Ta2Nb4HgSn (Pm)

Ta2Nb4HgSn was modelled from Nb6InSn (Pm-3; itself made from Nb3Sn by substitution) by replacing In by Hg, then replacing 33.3% of the Nb by Ta in an ordered pattern.

The geometry is from PBE (VASP, 450 eV cutoff) under symmetry constraints. Values from the machine-learned potential SevenNet-l3i5 follow a separate relaxation.

Computing times, on virtual CPUs of a shared server
Method | k-points | One run
PBE (VASP) | 7×7×7 | 4.3 min on 2 CPUs
SevenNet-l3i5 | n/a | under 1 s on 1 CPU
One run is the wall time to compute the 8-atom cell from scratch, at fixed geometry with those k-points, plus any analysis of its bands, orbitals and charges, which differs between methods.

The density of states is a broadened average over interpolated bands, and can be 20% or more from the value at the Fermi level itself.

The crystal is monoclinic (Pm). Its primitive cell in POSCAR format:
Ta2Nb4HgSn
1.0
5.3186 0.0591 0
0 0 5.2808
-0.0593 -5.331 0
Ta Nb Hg Sn
2 4 1 1
Direct
0.2525 0.5 0.9853
0.4945 0 0.7508
0.7482 0.5 0.01
0.0023 0.2513 0.5021
0.0023 0.7487 0.5021
0.5001 0 0.25
0.9976 0 0.002
0.5024 0.5 0.4976

Method | Formation energy (eV/atom) | Volume per atom (Å³) | Bulk modulus (GPa) | Density of states within 0.4 eV of E_F (states/eV per atom)
PBE | 0.041 | 18.71 | n/a | 1.23
SevenNet-l3i5 | −0.002 | 18.91 | 172 | n/a

It has no band gap in PBE, and the states at the Fermi level are mainly Nb d and Ta d.

At 0 K, SevenNet-l3i5 finds no imaginary vibration in a supercell of 64 atoms. In PBE it is unstable against its elements.